Relaxed structures: Hf2Mo2CN

Biaxial strain was applied to Hf2Mo2CN in the (010) plane. Positive strain is tensile. Indices refer to the conventional cell of the ordered crystal (Cmmm). The atoms and the rest of the lattice relaxed, so that the only stress is the imposed one.

Hf2Mo2CN (Cmmm), +1% biaxial strain in the (010) plane, relaxed in PBEsol (VASP):
{"group": "Cmmm", "cell": {"a": 7.042, "b": 7.532, "c": 3.143}, "sites": [["C", "2a", 0, 0, 0], ["Hf", "4i", 0, 0.2954, 0], ["Mo", "4h", 0.2009, 0, 0.5], ["N", "2c", 0, 0.5, 0.5]]}

Hf2Mo2CN (Cmmm), +2% biaxial strain in the (010) plane, relaxed in PBEsol (VASP):
{"group": "Cmmm", "cell": {"a": 7.112, "b": 7.471, "c": 3.174}, "sites": [["C", "2a", 0, 0, 0], ["Hf", "4i", 0, 0.296, 0], ["Mo", "4h", 0.2007, 0, 0.5], ["N", "2c", 0, 0.5, 0.5]]}

Hf2Mo2CN (Cmmm), +3% biaxial strain in the (010) plane, relaxed in PBEsol (VASP):
{"group": "Cmmm", "cell": {"a": 7.182, "b": 7.416, "c": 3.205}, "sites": [["C", "2a", 0, 0, 0], ["Hf", "4i", 0, 0.2967, 0], ["Mo", "4h", 0.2006, 0, 0.5], ["N", "2c", 0, 0.5, 0.5]]}

Hf2Mo2CN (Cmmm), +3% biaxial strain in the (010) plane, other dimensions held, relaxed in PBEsol (VASP):
{"group": "Cmmm", "cell": {"a": 7.182, "b": 7.598, "c": 3.205}, "sites": [["C", "2a", 0, 0, 0], ["Hf", "4i", 0, 0.2966, 0], ["Mo", "4h", 0.199, 0, 0.5], ["N", "2c", 0, 0.5, 0.5]]}
